Relaxed structures: HfNiP

In HfNiP, every Ni atom was replaced by Co or Cu. Each began in the structure of HfNiP, and the atoms and the lattice relaxed within its symmetry.

HfNiP (P-6m2), relaxed in PBEsol (our DFT code):
{"group": "P-6m2", "cell": {"a": 3.721, "c": 3.528}, "sites": [["Hf", "1a", 0, 0, 0], ["Ni", "1d", "1/3", "2/3", 0.5], ["P", "1f", "2/3", "1/3", 0.5]]}

HfNiP (P-6m2), relaxed in WC (Quantum ESPRESSO):
{"group": "P-6m2", "cell": {"a": 3.728, "c": 3.53}, "sites": [["Hf", "1a", 0, 0, 0], ["Ni", "1d", "1/3", "2/3", 0.5], ["P", "1f", "2/3", "1/3", 0.5]]}

HfNiP (P-6m2), relaxed in r2SCAN (VASP):
{"group": "P-6m2", "cell": {"a": 3.719, "c": 3.572}, "sites": [["Hf", "1a", 0, 0, 0], ["Ni", "1d", "1/3", "2/3", 0.5], ["P", "1f", "2/3", "1/3", 0.5]]}

HfNiP (P-6m2), relaxed in MS-B86bl (VASP):
{"group": "P-6m2", "cell": {"a": 3.737, "c": 3.533}, "sites": [["Hf", "1a", 0, 0, 0], ["Ni", "1d", "1/3", "2/3", 0.5], ["P", "1f", "2/3", "1/3", 0.5]]}

HfNiP (P-6m2), relaxed in HISS+SOC (our DFT code):
{"group": "P-6m2", "cell": {"a": 3.713, "c": 3.554}, "sites": [["Hf", "1a", 0, 0, 0], ["Ni", "1d", "1/3", "2/3", 0.5], ["P", "1f", "2/3", "1/3", 0.5]]}

HfCoP (P-6m2), unstable to distortion according to a learned potential, relaxed in r2SCAN (VASP):
{"group": "P-6m2", "cell": {"a": 3.749, "c": 3.482}, "sites": [["Co", "1d", "1/3", "2/3", 0.5], ["Hf", "1a", 0, 0, 0], ["P", "1f", "2/3", "1/3", 0.5]]}

HfCoP (P-6m2), unstable to distortion according to a learned potential, relaxed in MS-B86bl (VASP):
{"group": "P-6m2", "cell": {"a": 3.765, "c": 3.442}, "sites": [["Co", "1d", "1/3", "2/3", 0.5], ["Hf", "1a", 0, 0, 0], ["P", "1f", "2/3", "1/3", 0.5]]}

HfCoP (P-6m2), unstable to distortion according to a learned potential, relaxed in HSE06 (our DFT code):
{"group": "P-6m2", "cell": {"a": 3.759, "c": 3.45}, "sites": [["Co", "1d", "1/3", "2/3", 0.5], ["Hf", "1a", 0, 0, 0], ["P", "1f", "2/3", "1/3", 0.5]]}

HfCoP (P-6m2), unstable to distortion according to a learned potential, relaxed in HISS+SOC (our DFT code):
{"group": "P-6m2", "cell": {"a": 3.735, "c": 3.451}, "sites": [["Co", "1d", "1/3", "2/3", 0.5], ["Hf", "1a", 0, 0, 0], ["P", "1f", "2/3", "1/3", 0.5]]}

HfCuP (P-6m2), relaxed in WC (Quantum ESPRESSO):
{"group": "P-6m2", "cell": {"a": 3.784, "c": 3.515}, "sites": [["Cu", "1d", "1/3", "2/3", 0.5], ["Hf", "1a", 0, 0, 0], ["P", "1f", "2/3", "1/3", 0.5]]}

HfCuP (P-6m2), relaxed in r2SCAN (VASP):
{"group": "P-6m2", "cell": {"a": 3.785, "c": 3.544}, "sites": [["Cu", "1d", "1/3", "2/3", 0.5], ["Hf", "1a", 0, 0, 0], ["P", "1f", "2/3", "1/3", 0.5]]}

HfCuP (P-6m2), relaxed in MS-B86bl (VASP):
{"group": "P-6m2", "cell": {"a": 3.801, "c": 3.509}, "sites": [["Cu", "1d", "1/3", "2/3", 0.5], ["Hf", "1a", 0, 0, 0], ["P", "1f", "2/3", "1/3", 0.5]]}

HfCuP (P-6m2), relaxed in HSE06 (our DFT code):
{"group": "P-6m2", "cell": {"a": 3.81, "c": 3.535}, "sites": [["Cu", "1d", "1/3", "2/3", 0.5], ["Hf", "1a", 0, 0, 0], ["P", "1f", "2/3", "1/3", 0.5]]}

HfCuP (P-6m2), relaxed in HISS+SOC (our DFT code):
{"group": "P-6m2", "cell": {"a": 3.792, "c": 3.53}, "sites": [["Cu", "1d", "1/3", "2/3", 0.5], ["Hf", "1a", 0, 0, 0], ["P", "1f", "2/3", "1/3", 0.5]]}
